Relaxed structures: Li2AuSb

A uniaxial stress strained Li2AuSb along [110]. Positive strain is tensile. The atoms and the rest of the lattice relaxed, so that the only stress is the imposed one.

Li2AuSb (F-43m), unstable to distortion according to a learned potential, relaxed in PBEsol (VASP):
{"group": "F-43m", "cell": {"a": 6.508}, "sites": [["Au", "4d", 0.25, 0.25, 0.75], ["Li", "4b", 0, 0, 0.5], ["Li", "4c", 0.25, 0.25, 0.25], ["Sb", "4a", 0, 0, 0]]}

Li2AuSb (F-43m), unstable to distortion according to a learned potential, relaxed in LAK (VASP):
{"group": "F-43m", "cell": {"a": 6.662}, "sites": [["Au", "4d", 0.25, 0.25, 0.75], ["Li", "4b", 0, 0, 0.5], ["Li", "4c", 0.25, 0.25, 0.25], ["Sb", "4a", 0, 0, 0]]}

Li2AuSb (F-43m), unstable to distortion according to a learned potential, relaxed in LDA (SIESTA):
{"group": "F-43m", "cell": {"a": 6.466}, "sites": [["Au", "4c", 0.25, 0.25, 0.25], ["Li", "4b", 0, 0, 0.5], ["Li", "4d", 0.25, 0.25, 0.75], ["Sb", "4a", 0, 0, 0]]}

Li2AuSb (F-43m), -0.75% uniaxial strain along [110], relaxed in PBEsol (VASP):
{"group": "Imm2", "cell": {"a": 4.567, "b": 4.584, "c": 6.57}, "sites": [["Au", "2b", 0, 0.5, 0.2496], ["Li", "2a", 0, 0, 0.5001], ["Li", "2b", 0, 0.5, 0.7503], ["Sb", "2a", 0, 0, 0]]}

Li2AuSb (F-43m), -0.75% uniaxial strain along [110], relaxed in LDA (SIESTA):
{"group": "Imm2", "cell": {"a": 4.538, "b": 4.553, "c": 6.53}, "sites": [["Au", "2b", 0, 0.5, 0.2495], ["Li", "2a", 0, 0, 0.5], ["Li", "2b", 0, 0.5, 0.7504], ["Sb", "2a", 0, 0, 0.0001]]}

Li2AuSb (F-43m), +0.75% uniaxial strain along [110], relaxed in PBEsol (VASP):
{"group": "Imm2", "cell": {"a": 4.618, "b": 4.636, "c": 6.45}, "sites": [["Au", "2b", 0, 0.5, 0.7504], ["Li", "2a", 0, 0, 0.4999], ["Li", "2b", 0, 0.5, 0.2497], ["Sb", "2a", 0, 0, 0]]}

Li2AuSb (F-43m), +0.75% uniaxial strain along [110], relaxed in LDA (SIESTA):
{"group": "Imm2", "cell": {"a": 4.589, "b": 4.607, "c": 6.403}, "sites": [["Au", "2b", 0, 0.5, 0.7505], ["Li", "2a", 0, 0, 0.4999], ["Li", "2b", 0, 0.5, 0.2497], ["Sb", "2a", 0, 0, 0.9999]]}

Li2AuSb (F-43m), +1.5% uniaxial strain along [110], relaxed in PBEsol (VASP):
{"group": "Imm2", "cell": {"a": 4.633, "b": 4.671, "c": 6.395}, "sites": [["Au", "2b", 0, 0.5, 0.7509], ["Li", "2a", 0, 0, 0.4999], ["Li", "2b", 0, 0.5, 0.2493], ["Sb", "2a", 0, 0, 0.9999]]}

Li2AuSb (F-43m), +1.5% uniaxial strain along [110], relaxed in LAK (VASP):
{"group": "Imm2", "cell": {"a": 4.747, "b": 4.781, "c": 6.538}, "sites": [["Au", "2b", 0, 0.5, 0.7516], ["Li", "2a", 0, 0, 0.4996], ["Li", "2b", 0, 0.5, 0.249], ["Sb", "2a", 0, 0, 0.9997]]}

Li2AuSb (F-43m), +1.5% uniaxial strain along [110], relaxed in LDA (SIESTA):
{"group": "Imm2", "cell": {"a": 4.601, "b": 4.641, "c": 6.354}, "sites": [["Au", "2b", 0, 0.5, 0.2488], ["Li", "2a", 0, 0, 0.5001], ["Li", "2b", 0, 0.5, 0.7508], ["Sb", "2a", 0, 0, 0.0003]]}

Li2AuSb (F-43m), +1.5% uniaxial strain along [110], other dimensions held, relaxed in PBEsol (VASP):
{"group": "Imm2", "cell": {"a": 4.602, "b": 4.671, "c": 6.508}, "sites": [["Au", "2b", 0, 0.5, 0.7516], ["Li", "2a", 0, 0, 0.4997], ["Li", "2b", 0, 0.5, 0.2488], ["Sb", "2a", 0, 0, 0]]}

Li2AuSb (F-43m), +1.5% uniaxial strain along [110], other dimensions held, relaxed in LDA (SIESTA):
{"group": "Imm2", "cell": {"a": 4.572, "b": 4.641, "c": 6.466}, "sites": [["Au", "2b", 0, 0.5, 0.7521], ["Li", "2a", 0, 0, 0.4996], ["Li", "2b", 0, 0.5, 0.2487], ["Sb", "2a", 0, 0, 0.9997]]}
